Computed properties of Na2ZnSiS4 (Pc)

This crystal was modelled from Ag2ZnSiS4 (Pc) by replacing Ag by Na.

Method
Structure relaxed by r2SCAN in the program VASP. Also run on that structure: the hybrid HSE06 (VASP). Relaxed separately: PBEsol (GPAW).

Computing times, on virtual CPUs of a shared Intel Xeon server
Method | k-points | One run
r2SCAN (VASP) | 6×4×4 | not given
r2SCAN (GPAW) | 6×4×4 | 10 min on 8 CPUs
PBEsol (GPAW) | 6×4×4 | 3 min on 6 CPUs
r2SCANh (VASP) | 3×2×2 | not given
HSE06 (VASP) | 3×2×2 | not given
One run is the wall time to compute the 16-atom cell from scratch, at fixed geometry with those k-points, plus any analysis of its bands, orbitals and charges, which differs between methods.

The formation energy's elemental references include the S8 molecule.

Structure
The crystal is monoclinic (Pc). Its primitive cell in POSCAR format:
Na2ZnSiS4
1.0
6.2255 0 -0.037
0 6.3287 0
-6.2105 0 9.0445
Si S Zn Na
2 8 2 4
Direct
0.5101 0.1872 0.5035
0.5101 0.8128 0.0035
0.8731 0.2277 0.5282
0.8731 0.7723 0.0282
0.5809 0.2868 0.7084
0.5809 0.7132 0.2084
0.3974 0.1374 0.9762
0.3974 0.8626 0.4762
0.214 0.3396 0.3031
0.214 0.6604 0.8031
0.2577 0.3045 0.7552
0.2577 0.6955 0.2552
0.9757 0.1963 0.0067
0.9757 0.8037 0.5067
0.726 0.2953 0.2507
0.726 0.7047 0.7507

Stability
At 0 K, the machine-learned potential PET-MAD-S 1.6 finds it unstable, with imaginary vibration in a supercell of 64 atoms (down to 26i cm⁻¹).

Properties
Property | Method and value
Band gap (eV) | r2SCAN gives 3.81, HSE06 gives 4.38, PBEsol gives 3.07
Formation energy (eV/atom) | r2SCAN gives −1.125, PBEsol gives −0.963
Volume per atom (Å³) | r2SCAN gives 22.18, PBEsol gives 21.99
Harmonic-mean electron mass (m_e) | r2SCAN gives 0.328, PBEsol gives 0.299
Harmonic-mean hole mass (m_e) | r2SCAN gives 1.52

In r2SCAN the gap is indirect; the valence edge is mainly S p.